Crystal record: Nb6Mn3Ni3C2 (Imm2)

The starting structure is that of Ta6V3Ni3C2 (Imm2), with V replaced by Mn, and Ta replaced by Nb.

Method
VASP relaxed the atoms and the lattice in PBE, with PBE PAW potentials (C, Mn_pv, Ni_pv, Nb_pv), a 520 eV cutoff, Gaussian smearing of 0.1 eV and 5×5×5 k-points along the computed cell's own vectors. The spins are collinear and spin–orbit coupling is left out, so no moment has an orbital part. An atom's moment is the part within a sphere round it, so the atoms' moments needn't add up to the cell's. In a test, such moments on V to Ni lay typically 0.2 to 0.4 μB from measured ordered moments. In a test, a search of spin orders like the one below ended with antiparallel spins for three in four known antiferromagnets, and with parallel ones for seven in eight ferromagnets.

Computing times, on virtual CPUs of a shared server
Method | k-points | Work | Runs | Total CPU time
PBE (VASP) | 5×5×5 | 1 cell of 28 atoms, relaxed | 5 | 28 h
A total includes any relaxation, mostly from another method's geometry, and further runs for band edges, spin states, other properties or references, whose cells and meshes can differ.

The PBE formation energy is against the pure elements, each relaxed by the same method, and has no fitted corrections. In a test on known compounds, such values lay typically 0.05 eV per atom from measured enthalpies, and over 0.18 in one case of ten. It doesn't show whether the crystal is stable against other compounds.

Structure
The crystal is orthorhombic (Imm2). Its 28-atom cell in extended XYZ format, in Å:
28
Lattice="-4.0255 4.0382 5.7098 4.0255 -4.0382 5.7098 4.0255 4.0382 -5.7098" pbc="T T T"
C 4.025 2.007 5.707
C 4.025 -2.007 5.707
C 2.006 0 8.559
C 2.02 4.038 2.849
Mn 4.025 1.976 -0.062
Mn 0 2.062 5.647
Mn 1.937 0 2.837
Mn 2.089 4.038 -2.873
Mn 0 1.179 3.469
Mn 4.025 2.859 -2.241
Ni 2.76 4.038 -0.501
Ni 1.265 0 5.208
Ni 4.025 -1.258 2.322
Ni 4.025 1.258 2.322
Ni 5.289 0 0.536
Ni 2.762 0 0.536
Nb 0 0 0.798
Nb 0 0 7.721
Nb 1.577 6.491 -1.436
Nb 2.449 -2.452 4.274
Nb 1.577 1.586 -1.436
Nb 2.449 2.452 4.274
Nb 4.025 0 4.895
Nb 0 4.038 3.65
Nb 2.465 1.584 7.148
Nb 1.56 2.455 1.439
Nb 2.465 -1.584 7.148
Nb 1.56 5.622 1.439

Spin moments in μB, in the same order of atoms:
PBE: 0.00 0.00 0.00 0.00 0.75 0.75 0.49 0.49 −0.48 −0.48 0.00 0.00 0.08 0.08 0.03 0.03 −0.06 −0.09 −0.07 −0.07 −0.07 −0.07 −0.03 −0.05 −0.04 −0.04 −0.04 −0.04

Results
Property | Method and value
Net spin moment of the 28-atom cell | PBE gives 0.90 μB
Formation energy | PBE gives −0.287 eV/atom
Volume | PBE gives 13.26 Å³ per atom

In PBE the state given has antiparallel spins that don't cancel, and no gap or one of under 0.1 eV. Its spins started with sizes of 4 μB on Mn and 1.5 μB on Ni. The crystal was first relaxed from a start with parallel spins, and two other patterns of signs were then tried at that geometry. The first state is the one given. The nearest other had antiparallel spins that don't cancel, with a net moment of 0.13 μB for this cell, and lay within 1 meV per atom of Mn of it, above or below. So small a difference leaves the true order open. The relaxation kept the symmetry of the atoms and their starting spins. Any distortions of under 0.02 Å were then averaged out.